Relaxed structures: TiSiO4

The amount of Hf in TiSiO4 was varied, by putting it in place of one Ti atom in cells of 48 and 24 atoms. In each cell the atoms and the lattice relaxed.

TiSiO4 (F-43m), relaxed in LDA+U (Quantum ESPRESSO):
{"group": "F-43m", "cell": {"a": 7.877}, "sites": [["O", "16e", 0.1182, 0.1182, 0.8818], ["Si", "4a", 0, 0, 0], ["Ti", "4d", 0.25, 0.25, 0.75]]}

Hf substituting for Ti in TiSiO4 (F-43m), 12.5% Hf, relaxed in HSE06 (our DFT code):
{"group": "F-43m", "cell": {"a": 15.819}, "sites": [["Hf", "4a", 0, 0, 0], ["O", "16e", 0.0656, 0.0656, 0.5656], ["O", "16e", 0.0698, 0.0698, 0.0698], ["O", "48h", 0.0658, 0.1841, 0.6841], ["O", "48h", 0.0679, 0.1865, 0.1865], ["Si", "16e", 0.1248, 0.1248, 0.6248], ["Si", "16e", 0.1282, 0.1282, 0.1282], ["Ti", "4b", 0, 0, 0.5], ["Ti", "24g", 0.0006, 0.25, 0.75]]}

Hf substituting for Ti in TiSiO4 (F-43m), 12.5% Hf, relaxed in PBEsol (our DFT code):
{"group": "F-43m", "cell": {"a": 15.876}, "sites": [["Hf", "4a", 0, 0, 0], ["O", "16e", 0.0655, 0.0655, 0.5655], ["O", "16e", 0.0695, 0.0695, 0.0695], ["O", "48h", 0.0657, 0.1842, 0.6842], ["O", "48h", 0.0677, 0.1865, 0.1865], ["Si", "16e", 0.1248, 0.1248, 0.6248], ["Si", "16e", 0.128, 0.128, 0.128], ["Ti", "4b", 0, 0, 0.5], ["Ti", "24g", 0.0006, 0.25, 0.75]]}

Hf substituting for Ti in TiSiO4 (F-43m), 12.5% Hf, relaxed in r2SCAN (our DFT code):
{"group": "F-43m", "cell": {"a": 15.856}, "sites": [["Hf", "4a", 0, 0, 0], ["O", "16e", 0.0657, 0.0657, 0.5657], ["O", "16e", 0.0697, 0.0697, 0.0697], ["O", "48h", 0.0659, 0.184, 0.684], ["O", "48h", 0.0679, 0.1863, 0.1863], ["Si", "16e", 0.1248, 0.1248, 0.6248], ["Si", "16e", 0.128, 0.128, 0.128], ["Ti", "4b", 0, 0, 0.5], ["Ti", "24g", 0.0005, 0.25, 0.75]]}

Hf substituting for Ti in TiSiO4 (F-43m), 12.5% Hf, relaxed in r2SCAN+D3(BJ) (our DFT code):
{"group": "F-43m", "cell": {"a": 15.838}, "sites": [["Hf", "4a", 0, 0, 0], ["O", "16e", 0.0657, 0.0657, 0.5657], ["O", "16e", 0.0697, 0.0697, 0.0697], ["O", "48h", 0.0659, 0.184, 0.684], ["O", "48h", 0.0679, 0.1863, 0.1863], ["Si", "16e", 0.1248, 0.1248, 0.6248], ["Si", "16e", 0.1281, 0.1281, 0.1281], ["Ti", "4b", 0, 0, 0.5], ["Ti", "24g", 0.0006, 0.25, 0.75]]}

Hf substituting for Ti in TiSiO4 (F-43m), 25% Hf, relaxed in HSE06 (our DFT code):
{"group": "P-43m", "cell": {"a": 7.95}, "sites": [["Hf", "1b", 0.5, 0.5, 0.5], ["O", "4e", 0.3606, 0.3606, 0.6394], ["O", "12i", 0.1274, 0.1274, 0.6359], ["Si", "4e", 0.244, 0.244, 0.756], ["Ti", "3d", 0, 0, 0.5]]}

Hf substituting for Ti in TiSiO4 (F-43m), 25% Hf, relaxed in PBEsol (our DFT code):
{"group": "P-43m", "cell": {"a": 7.976}, "sites": [["Hf", "1b", 0.5, 0.5, 0.5], ["O", "4e", 0.3612, 0.3612, 0.6388], ["O", "12i", 0.1276, 0.1276, 0.6355], ["Si", "4e", 0.2443, 0.2443, 0.7557], ["Ti", "3d", 0, 0, 0.5]]}

Hf substituting for Ti in TiSiO4 (F-43m), 25% Hf, relaxed in r2SCAN (our DFT code):
{"group": "P-43m", "cell": {"a": 7.966}, "sites": [["Hf", "1b", 0.5, 0.5, 0.5], ["O", "4e", 0.3608, 0.3608, 0.6392], ["O", "12i", 0.1279, 0.1279, 0.6359], ["Si", "4e", 0.2444, 0.2444, 0.7556], ["Ti", "3d", 0, 0, 0.5]]}

Hf substituting for Ti in TiSiO4 (F-43m), 25% Hf, relaxed in LDA+U (Quantum ESPRESSO):
{"group": "P-43m", "cell": {"a": 7.947}, "sites": [["Hf", "1b", 0.5, 0.5, 0.5], ["O", "4e", 0.3612, 0.3612, 0.6388], ["O", "12i", 0.1282, 0.1282, 0.6359], ["Si", "4e", 0.2446, 0.2446, 0.7554], ["Ti", "3d", 0, 0, 0.5]]}

Hf substituting for Ti in TiSiO4 (F-43m), 25% Hf, relaxed in r2SCAN+D3(BJ) (our DFT code):
{"group": "P-43m", "cell": {"a": 7.957}, "sites": [["Hf", "1b", 0.5, 0.5, 0.5], ["O", "4e", 0.3608, 0.3608, 0.6392], ["O", "12i", 0.1278, 0.1278, 0.6359], ["Si", "4e", 0.2443, 0.2443, 0.7557], ["Ti", "3d", 0, 0, 0.5]]}
